Relaxed structures: GaAl5N6

The amount of O in GaAl5N6 was varied, by putting it in place of one N atom (site 4 of 6) in cells of 36, 24 and 12 atoms. In each cell the atoms and the lattice relaxed.

GaAl5N6 (Cm), relaxed in PBE (VASP):
{"group": "Cm", "cell": {"a": 11.491, "b": 3.143, "c": 7.431, "beta": 104.66}, "sites": [["Al", "2a", 0.0572, 0, 0.6091], ["Al", "2a", 0.1117, 0, 0.2235], ["Al", "2a", 0.2212, 0.5, 0.9448], ["Al", "2a", 0.2774, 0.5, 0.5541], ["Al", "2a", 0.3888, 0, 0.2792], ["Ga", "2a", 0.4437, 0, 0.889], ["N", "2a", 0.0984, 0.5, 0.0762], ["N", "2a", 0.152, 0.5, 0.6824], ["N", "2a", 0.262, 0, 0.4052], ["N", "2a", 0.314, 0, 0.0193], ["N", "2a", 0.429, 0.5, 0.7293], ["N", "2a", 0.4844, 0.5, 0.348]]}

GaAl5N6 (Cm), relaxed in r2SCAN (VASP):
{"group": "Cm", "cell": {"a": 11.396, "b": 3.118, "c": 7.372, "beta": 104.63}, "sites": [["Al", "2a", 0.0572, 0, 0.6092], ["Al", "2a", 0.1118, 0, 0.2234], ["Al", "2a", 0.2212, 0.5, 0.9447], ["Al", "2a", 0.2775, 0.5, 0.5541], ["Al", "2a", 0.3889, 0, 0.2791], ["Ga", "2a", 0.4437, 0, 0.889], ["N", "2a", 0.0983, 0.5, 0.076], ["N", "2a", 0.152, 0.5, 0.6824], ["N", "2a", 0.262, 0, 0.4052], ["N", "2a", 0.3141, 0, 0.0193], ["N", "2a", 0.4289, 0.5, 0.7294], ["N", "2a", 0.4845, 0.5, 0.348]]}

O substituting for N (site 4 of 6) in GaAl5N6 (Cm), 5.56% O, relaxed in PBE (VASP):
36
Lattice="1.8844 0 -7.2271 -5.7735 -4.7314 0.0175 -5.7735 4.7314 0.0175" pbc="T T T"
Al -0.776 -1.577 -6.879
Al -6.537 -0.002 -6.812
Al -0.763 1.579 -6.829
Ga -3.446 -3.155 -6.409
Ga -3.446 0.001 -6.409
Ga -3.442 3.154 -6.411
N -3.589 -1.577 -5.251
N -9.362 -0.006 -5.232
N -3.589 1.583 -5.25
N -6.249 -3.161 -4.911
N -6.249 0.007 -4.911
O -6.258 3.154 -4.905
Al -5.296 -1.577 -4.382
Al 0.514 0.043 -4.385
Al -5.259 1.534 -4.367
Al -2.228 -1.577 -3.959
Al -7.935 -0.002 -3.98
Al -2.161 1.579 -3.997
N -8.027 -1.577 -2.905
N -2.261 0.002 -2.92
N -8.035 1.575 -2.903
N -4.93 -1.577 -2.5
N -10.716 -0.005 -2.481
N -4.943 1.582 -2.498
Al -3.964 -3.16 -1.997
Al -3.964 0.006 -1.997
Al -3.951 3.154 -2.006
Al -6.636 -1.577 -1.595
Al -0.868 0.002 -1.61
Al -6.641 1.576 -1.593
N -6.763 -3.152 -0.535
N -6.763 -0.002 -0.535
N -6.767 3.154 -0.531
N -9.362 -1.577 -0.111
N -3.581 0 -0.124
N -9.354 1.577 -0.107

O substituting for N (site 4 of 6) in GaAl5N6 (Cm), 5.56% O, relaxed in r2SCAN (VASP):
36
Lattice="1.866 0 -7.1673 -5.7234 -4.6943 0.0157 -5.7234 4.6943 0.0157" pbc="T T T"
Al -0.773 -1.565 -6.818
Al -6.484 -0.002 -6.757
Al -0.761 1.567 -6.773
Ga -3.418 -3.13 -6.357
Ga -3.418 0.001 -6.357
Ga -3.418 3.13 -6.358
N -3.559 -1.565 -5.211
N -9.282 -0.005 -5.193
N -3.559 1.57 -5.209
N -6.194 -3.137 -4.872
N -6.194 0.007 -4.872
O -6.207 3.13 -4.866
Al -5.251 -1.565 -4.348
Al 0.507 0.039 -4.35
Al -5.216 1.526 -4.334
Al -7.866 -0.002 -3.951
Al -2.143 1.566 -3.966
Al -2.208 -1.565 -3.93
N -7.957 -1.565 -2.883
N -2.241 0.001 -2.898
N -7.964 1.563 -2.882
N -4.886 -1.565 -2.481
N -10.623 -0.005 -2.464
N -4.9 1.57 -2.48
Al -3.93 -3.135 -1.982
Al -3.93 0.006 -1.982
Al -3.918 3.13 -1.991
Al -6.579 -1.565 -1.583
Al -0.86 0.002 -1.596
Al -6.584 1.563 -1.581
N -6.703 -3.127 -0.532
N -6.703 -0.002 -0.532
N -6.709 3.13 -0.528
N -9.283 -1.565 -0.111
N -3.55 0 -0.124
N -9.273 1.565 -0.108

O substituting for N (site 4 of 6) in GaAl5N6 (Cm), 8.33% O, relaxed in PBE (VASP):
24
Lattice="-5.7831 1.578 0.0227 0.0006 6.3142 0.0002 1.8937 -3.1571 -7.2342" pbc="T T T"
Al -0.771 -1.581 -6.888
Al -0.748 1.579 -6.83
Ga -3.455 0.004 -6.406
Ga -3.428 3.154 -6.415
N -3.585 1.579 -5.25
N -3.595 4.736 -5.257
O -0.496 -1.572 -4.924
N -0.469 1.576 -4.928
Al 0.522 0.036 -4.388
Al 0.506 3.125 -4.395
Al -2.158 1.582 -3.998
Al -2.223 4.729 -3.964
N -2.257 0.001 -2.925
N -2.267 3.153 -2.911
N -4.947 1.58 -2.489
N -4.942 4.734 -2.499
Al -3.967 3.155 -1.981
Al -3.963 6.315 -2.013
Al -0.867 -0.005 -1.613
Al -0.862 3.161 -1.613
N -0.993 1.578 -0.558
N -0.982 4.734 -0.549
N -3.596 3.162 -0.106
N -3.582 6.306 -0.139

O substituting for N (site 4 of 6) in GaAl5N6 (Cm), 8.33% O, relaxed in r2SCAN (VASP):
24
Lattice="-5.7343 1.5653 0.0222 -0.0001 6.2609 0.0003 1.8775 -3.1308 -7.1736" pbc="T T T"
Al -0.766 -1.568 -6.826
Al -0.743 1.564 -6.773
Ga -3.429 0.007 -6.352
Ga -3.396 3.131 -6.36
N -3.554 1.568 -5.208
N -3.567 4.7 -5.214
O -0.498 -1.558 -4.881
N -0.463 1.562 -4.887
Al 0.517 0.032 -4.353
Al 0.5 3.102 -4.36
Al -2.139 1.57 -3.966
Al -2.205 4.687 -3.934
N -2.237 -0.001 -2.904
N -2.249 3.127 -2.884
N -4.904 1.567 -2.47
N -4.901 4.693 -2.479
Al -3.935 3.128 -1.964
Al -3.93 6.261 -1.999
Al -0.859 -0.005 -1.599
Al -0.855 3.134 -1.598
N -0.986 1.565 -0.551
N -0.972 4.694 -0.543
N -3.568 3.135 -0.103
N -3.551 6.253 -0.14

O substituting for N (site 4 of 6) in GaAl5N6 (Cm), 16.7% O, relaxed in PBE (VASP):
12
Lattice="0 -3.1397 0 -5.7794 1.5698 0.0653 1.9449 0 -7.3668" pbc="T T T"
Al -0.62 -1.57 -7.015
Ga -3.393 0 -6.519
N -3.517 -1.57 -5.319
O -0.52 -1.57 -4.709
Al 0.532 0 -4.536
Al -2.229 -1.57 -3.946
N -2.286 0 -2.912
N -4.904 -1.57 -2.573
Al -3.977 0 -2
Al -0.811 0 -1.705
N -0.921 -1.57 -0.656
N -3.601 0 -0.119

O substituting for N (site 4 of 6) in GaAl5N6 (Cm), 16.7% O, relaxed in r2SCAN (VASP):
12
Lattice="0 -3.1025 0 -5.7134 1.5512 0.0644 1.9215 0 -7.3642" pbc="T T T"
Al -0.61 -1.551 -7.052
Ga -3.366 0 -6.523
N -3.479 -1.551 -5.319
O -0.506 -1.551 -4.616
Al 0.516 0 -4.527
Al -2.21 -1.551 -3.939
N -2.262 0 -2.911
N -4.839 -1.551 -2.577
Al -3.932 0 -2.005
Al -0.793 0 -1.721
N -0.902 -1.551 -0.674
N -3.571 0 -0.136
